Relaxed structures: PdCu3

Films of PdCu3 with (111) faces were cut to different thicknesses. Each has the bulk's composition, and bare surfaces. The in-plane lattice was held at the bulk's, and all atoms relaxed.

The (111) surface of PdCu3 (Pm-3m), 4.2 Å film, relaxed in PBEsol (Quantum ESPRESSO):
8
Lattice="5.1613 0 0 -2.5807 4.4698 0 0 0 15.1109" pbc="T T F"
Cu 0 1.465 6.526
Pd 2.581 1.49 6.52
Cu -1.312 3.737 6.526
Cu 1.312 3.737 6.526
Cu 1.269 0.733 8.585
Cu 3.892 0.733 8.585
Pd 0 2.98 8.591
Cu 2.581 3.005 8.585

The (111) surface of PdCu3 (Pm-3m), 6.3 Å film, relaxed in PBEsol (Quantum ESPRESSO):
12
Lattice="5.1613 0 0 -2.5807 4.4698 0 0 0 17.2217" pbc="T T F"
Cu 0 1.461 6.535
Pd 2.581 1.49 6.5
Cu -1.316 3.74 6.535
Cu 1.316 3.74 6.535
Cu 1.29 0.745 8.611
Cu 3.871 0.745 8.611
Pd 0 2.98 8.611
Cu 2.581 2.98 8.611
Pd 0 0 10.721
Cu 2.581 0.029 10.687
Cu 1.316 2.22 10.687
Cu 3.846 2.22 10.687

The (111) surface of PdCu3 (Pm-3m), 8.4 Å film, relaxed in PBEsol (Quantum ESPRESSO):
16
Lattice="5.1613 0 0 -2.5807 4.4698 0 0 0 19.3326" pbc="T T F"
Cu 0 1.464 6.537
Pd 2.581 1.49 6.491
Cu -1.313 3.738 6.537
Cu 1.313 3.738 6.537
Cu 1.297 0.749 8.607
Cu 3.865 0.749 8.607
Pd 0 2.98 8.624
Cu 2.581 2.972 8.607
Pd 0 0 10.708
Cu 2.581 0.007 10.725
Cu 1.297 2.231 10.725
Cu 3.865 2.231 10.725
Cu 0 1.516 12.796
Pd 2.581 1.49 12.842
Cu -1.268 3.712 12.796
Cu 1.268 3.712 12.796

The (111) surface of PdCu3 (Pm-3m), 10.6 Å film, relaxed in PBEsol (Quantum ESPRESSO):
20
Lattice="5.1613 0 0 -2.5807 4.4698 0 0 0 21.4434" pbc="T T F"
Cu 0 1.462 6.534
Pd 2.581 1.49 6.487
Cu -1.314 3.739 6.534
Cu 1.314 3.739 6.534
Cu 1.296 0.748 8.607
Cu 3.865 0.748 8.607
Pd 0 2.98 8.613
Cu 2.581 2.973 8.607
Pd 0 0 10.722
Cu 2.581 0 10.722
Cu -1.29 2.235 10.722
Cu 1.29 2.235 10.722
Cu 0 1.497 12.837
Pd 2.581 1.49 12.83
Cu -1.284 3.721 12.837
Cu 1.284 3.721 12.837
Cu 1.266 0.731 14.909
Cu 3.895 0.731 14.909
Cu 2.581 3.008 14.909
Pd 0 2.98 14.956
